TaWRuC (P-6m2)

TaWRuC was modelled from HfWRuC (P-6m2; itself made from Nb2AlC by substitution) by replacing Hf by Ta.

Our DFT code relaxed the cell in r2SCAN, with our DFT code's soft PAW datasets, plane waves to 500 eV, Gaussian smearing of 0.1 eV. A copy was also relaxed with PBEsol (our DFT code).

Computing times, on virtual CPUs of a shared Intel Xeon (Granite Rapids) server
Method | k-points | One run
r2SCAN (our DFT code) | 15×15×3 | 2 min on 1 CPU
r2SCAN (VASP) | 15×15×3 | not given
PBEsol (our DFT code) | 15×15×3 | 81 s on 1 CPU
r2SCAN+SOC (our DFT code) | 15×15×3 | 9.4 min on 1 CPU
One run is the wall time to compute the 8-atom cell from scratch, at fixed geometry with those k-points, plus any analysis of its bands, orbitals and charges, which differs between methods.

The formation energy's elemental references include diamond-cubic C. The resistivity is only the part that phonons cause in a perfect, ordered crystal, by the Boltzmann equation with harmonic phonons and no thermal expansion. In tests, half of 39 compounds measured 1.2 to 2 times PBEsol's, in part from their defects. A third measured more, carbides often several times as much, and a few somewhat less. Spin-orbit coupling is left out, and can matter with Ta or W: in tests with Ta, W, Re, Ir and Pt, leaving it out put the resistivity 4 to 36% low. The mean over directions is the inverse of the mean conductivity, and is near a polycrystal's value.

The crystal is hexagonal (P-6m2). Its primitive cell in JSON:
{"lattice_angstrom": [[3.0199, 0.0, 0.0], [-1.5099, 2.6153, 0.0], [0.0, 0.0, 13.4659]], "species": ["C", "C", "Ru", "Ru", "Ta", "Ta", "W", "W"], "fractional": [[0.0, 0.0, 0.7526], [0.0, 0.0, 0.2474], [0.3333, 0.6667, 0.5], [0.6667, 0.3333, 0.0], [0.6667, 0.3333, 0.3416], [0.6667, 0.3333, 0.6584], [0.3333, 0.6667, 0.8419], [0.3333, 0.6667, 0.1581]]}

Property | Method and value
Formation energy (eV/atom) | r2SCAN gives −0.224, PBEsol gives −0.219
Volume per atom (Å³) | r2SCAN gives 13.29, PBEsol gives 13.11
Resistivity from phonons at 300 K (mean over directions), in μΩ cm | PBEsol gives 34.7
Bulk modulus (GPa) | PBEsol gives 304

It has no band gap in r2SCAN, and the states at the Fermi level are mainly Ru d, W d and Ta d.

At 0 K, PBEsol finds no imaginary vibration in a supercell of 144 atoms.